NiZnS2 (C2/m)

This crystal was modelled from CuZnS2 (P-1; itself made from CuO by substitution) by replacing Cu by Ni.

How was it computed?
The geometry is from PBEsol (VASP, 500 eV cutoff) under symmetry constraints. Values from the machine-learned potential PET-OMat-S follow a separate relaxation.

Computing times, on virtual CPUs of a shared server
Method | k-points | One run
PBEsol (VASP) | 13×13×13 | 2.7 min on 4 CPUs
PET-OMat-S | n/a | under 1 s on 1 CPU
One run is the wall time to compute the 4-atom cell from scratch, at fixed geometry with those k-points, plus any analysis of its bands, orbitals and charges, which differs between methods.

The cell's proportions changed by 31% as it relaxed. A machine-learned potential finds that this structure, once disturbed, distorts and gains at least 26 meV per atom. The density of states is a broadened average over interpolated bands, and can be 20% or more from the value at the Fermi level itself. The orbitals' densities at the program's own Fermi level add up to more than the PBEsol density of states. Two such values in three are over 10% too low, and some by half. The properties listed below are for a state with no moment on Ni. The formation energy's elemental references include the S8 molecule. The Fermi velocity is from interpolated bands, which at times puts it 10 to 20% too low.

What does the calculation predict?
Property | PBEsol | PET-OMat-S
Formation energy (eV/atom) | −0.395 | −0.368
Volume per atom (Å³) | 15.71 | 16.73
Bulk modulus (GPa) | n/a | 58
Density of states at E_F (states/eV per atom) | 0.17 | n/a
Highest phonon at Γ (cm⁻¹) | n/a | 364
Mean Fermi velocity (10⁵ m/s) | 3.1 | n/a

It has no band gap in PBEsol, and the states at the Fermi level are mainly Ni d and S p. Local-orbital PBE in the program CP2K has no result, as it relaxes the parent to another structure.

What is known of its stability?
At 0 K, local-orbital PW91 in the program SIESTA finds a vibration that is very soft or unstable.

Where are the atoms?
The crystal is monoclinic (C2/m). Its primitive cell in POSCAR format:
NiZnS2
1.0
3.1828 0.7405 0.4027
0.8331 3.6554 0.1542
0.8659 0.4344 5.8178
S Ni Zn
2 1 1
Direct
0.345 0.5586 0.2513
0.655 0.4414 0.7487
0 0.5 0
0.5 0 0.5